Relaxed structures: Ba2Mg2ScBi4

Films of Ba2Mg2ScBi4 with (001) faces were cut to different thicknesses. Each has the bulk's composition, and bare surfaces. Indices refer to the conventional cell of the ordered crystal (C2/m). The in-plane lattice was held at the bulk's, and all atoms relaxed.

Ba2Mg2ScBi4 (C2/m), relaxed in PBEsol:
{"group": "C2/m", "cell": {"a": 16.504, "b": 4.788, "c": 7.593, "beta": 108.69}, "sites": [["Ba", "4i", 0.1339, 0, 0.5969], ["Bi", "4i", 0.0059, 0.5, 0.2614], ["Bi", "4i", 0.2003, 0, 0.2073], ["Mg", "4i", 0.1669, 0.5, 0.9908], ["Sc", "2a", 0, 0, 0]]}

The (001) surface of Ba2Mg2ScBi4 (C2/m), 7.2 Å film, relaxed in r2SCAN:
9
Lattice="4.7986 0 0 -2.3993 8.4102 0 0 0 18.7881" pbc="T T F"
Ba 0 0.625 6.717
Bi 0 6.576 7.462
Bi 2.399 3.071 7.787
Mg 2.399 0.29 9.421
Mg 0 3.169 9.367
Sc 2.399 5.935 9.394
Bi 0 0.388 11.001
Bi 0 5.293 11.326
Ba 2.399 2.834 12.072

The (001) surface of Ba2Mg2ScBi4 (C2/m), 7.2 Å film, relaxed in PBEsol:
9
Lattice="4.7903 0 0 -2.3951 8.2524 0 0 0 18.7881" pbc="T T F"
Ba 0 0.587 6.813
Bi 0 6.369 7.453
Bi 2.395 3.012 7.799
Mg 2.395 0.206 9.431
Mg 0 3.188 9.357
Sc 2.395 5.823 9.394
Bi 0 0.383 10.989
Bi 0 5.278 11.335
Ba 2.395 2.807 11.975

The (001) surface of Ba2Mg2ScBi4 (C2/m), 14.4 Å film, relaxed in r2SCAN:
18
Lattice="4.7986 0 0 -2.3993 8.4102 0 0 0 25.9723" pbc="T T F"
Ba 0 0.569 6.737
Bi 0 6.491 7.63
Bi 2.399 3.053 7.733
Mg 2.399 0.433 9.331
Mg 0 3.118 9.353
Sc 2.399 5.913 9.378
Bi 0 0.405 10.818
Bi 0 5.266 11.368
Ba 2.399 2.597 12.345
Ba 2.399 6.797 13.628
Bi 0 4.128 14.605
Bi 2.399 0.578 15.155
Mg 0 0.551 16.642
Sc 2.399 3.481 16.594
Mg 0 6.276 16.619
Bi 2.399 6.341 18.239
Bi 0 2.903 18.342
Ba 2.399 0.414 19.236

The (001) surface of Ba2Mg2ScBi4 (C2/m), 14.4 Å film, relaxed in PBEsol:
18
Lattice="4.7903 0 0 -2.3951 8.2524 0 0 0 25.9723" pbc="T T F"
Ba 0 0.481 6.892
Bi 0 6.245 7.724
Bi 2.395 2.947 7.807
Mg 2.395 0.332 9.413
Mg 0 3.096 9.407
Sc 2.395 5.76 9.475
Bi 0 0.372 10.893
Bi 0 5.22 11.44
Ba 2.395 2.567 12.283
Ba 2.395 6.65 13.689
Bi 0 3.997 14.532
Bi 2.395 0.593 15.08
Sc 2.395 3.457 16.497
Mg 0 0.633 16.56
Mg 0 6.122 16.565
Bi 0 2.972 18.248
Bi 2.395 6.27 18.166
Ba 2.395 0.484 19.08

The (001) surface of Ba2Mg2ScBi4 (C2/m), 21.6 Å film, relaxed in r2SCAN:
27
Lattice="4.7986 0 0 -2.3993 8.4102 0 0 0 33.1565" pbc="T T F"
Ba 0 0.617 6.584
Bi 0 6.569 7.432
Bi 2.399 3.097 7.611
Mg 2.399 0.447 9.219
Mg 0 3.13 9.25
Sc 2.399 5.934 9.241
Bi 0 0.418 10.731
Bi 0 5.27 11.216
Ba 2.399 2.649 12.275
Ba 2.399 6.755 13.546
Bi 0 4.073 14.743
Bi 2.399 0.595 15.093
Mg 0 6.368 16.511
Mg 0 0.55 16.646
Sc 2.399 3.459 16.578
Bi 2.399 6.323 18.064
Bi 0 2.845 18.413
Ba 2.399 0.163 19.611
Ba 2.399 4.269 20.882
Bi 0 1.648 21.941
Bi 0 6.5 22.426
Sc 2.399 0.984 23.915
Mg 0 3.788 23.907
Mg 2.399 6.471 23.938
Bi 2.399 3.821 25.546
Bi 0 0.349 25.724
Ba 0 6.301 26.573

The (001) surface of Ba2Mg2ScBi4 (C2/m), 21.6 Å film, relaxed in PBEsol:
27
Lattice="4.7903 0 0 -2.3951 8.2524 0 0 0 33.1565" pbc="T T F"
Ba 0 0.522 6.853
Bi 0 6.308 7.634
Bi 2.395 2.99 7.799
Mg 2.395 0.334 9.406
Mg 0 3.101 9.417
Sc 2.395 5.78 9.444
Bi 0 0.372 10.911
Bi 0 5.218 11.406
Ba 2.395 2.601 12.307
Ba 2.395 6.585 13.705
Bi 0 3.917 14.727
Bi 2.395 0.584 15.102
Mg 0 6.177 16.515
Mg 0 0.612 16.642
Sc 2.395 3.394 16.578
Bi 2.395 6.204 18.055
Bi 0 2.871 18.429
Ba 2.395 0.203 19.451
Ba 2.395 4.187 20.849
Bi 0 1.57 21.751
Bi 0 6.417 22.246
Sc 2.395 1.009 23.713
Mg 0 3.687 23.74
Mg 2.395 6.454 23.751
Bi 2.395 3.798 25.357
Bi 0 0.481 25.522
Ba 0 6.266 26.303
